Relaxed structures: MnCo5

In MnCo5, every Mn atom was replaced by Fe, Cu, Nb or Ru. Each began in the structure of MnCo5, and the atoms and the lattice relaxed within its symmetry.

MnCo5 (P-62m), spin-polarized, relaxed in r2SCAN (our DFT code) (doubtful):
{"group": "P-62m", "cell": {"a": 4.309, "c": 4.199}, "sites": [["Co", "2c", "1/3", "2/3", 0], ["Co", "3g", 0, 0.336, 0.5], ["Mn", "1a", 0, 0, 0]]}

MnCo5 (P-62m), spin-polarized, relaxed in HSE06 (our DFT code) (doubtful):
{"group": "P-62m", "cell": {"a": 4.41, "c": 4.512}, "sites": [["Co", "2c", "1/3", "2/3", 0], ["Co", "3g", 0, 0.3406, 0.5], ["Mn", "1a", 0, 0, 0]]}

FeCo5 (P-62m), spin-polarized, relaxed in mBEEF (VASP):
{"group": "P-62m", "cell": {"a": 4.267, "c": 4.079}, "sites": [["Co", "2c", "1/3", "2/3", 0], ["Co", "3g", 0, 0.3367, 0.5], ["Fe", "1a", 0, 0, 0]]}

CuCo5 (P-62m), spin-polarized, relaxed in mBEEF (VASP):
{"group": "P-62m", "cell": {"a": 4.287, "c": 4.04}, "sites": [["Co", "2c", "1/3", "2/3", 0], ["Co", "3g", 0, 0.3349, 0.5], ["Cu", "1a", 0, 0, 0]]}

NbCo5 (P-62m), spin-polarized, relaxed in r2SCAN (our DFT code) (doubtful):
{"group": "P-62m", "cell": {"a": 4.448, "c": 4.089}, "sites": [["Co", "2c", "1/3", "2/3", 0], ["Co", "3g", 0, 0.365, 0.5], ["Nb", "1a", 0, 0, 0]]}

NbCo5 (P-62m), held on the lattice of MnCo5, spin-polarized, relaxed in PBEsol (our DFT code):
{"group": "P-62m", "cell": {"a": 4.252, "c": 3.914}, "sites": [["Co", "2c", "1/3", "2/3", 0], ["Co", "3g", 0, 0.3619, 0.5], ["Nb", "1a", 0, 0, 0]]}

NbCo5 (P-62m), held on the lattice of MnCo5, spin-polarized, relaxed in r2SCAN (our DFT code) (doubtful):
{"group": "P-62m", "cell": {"a": 4.308, "c": 4.199}, "sites": [["Co", "2c", "1/3", "2/3", 0], ["Co", "3g", 0, 0.3604, 0.5], ["Nb", "1a", 0, 0, 0]]}

NbCo5 (P-62m), held on the lattice of MnCo5, spin-polarized, relaxed in mBEEF (VASP) (doubtful):
{"group": "P-62m", "cell": {"a": 4.284, "c": 4.209}, "sites": [["Co", "2c", "1/3", "2/3", 0], ["Co", "3g", 0, 0.3606, 0.5], ["Nb", "1a", 0, 0, 0]]}
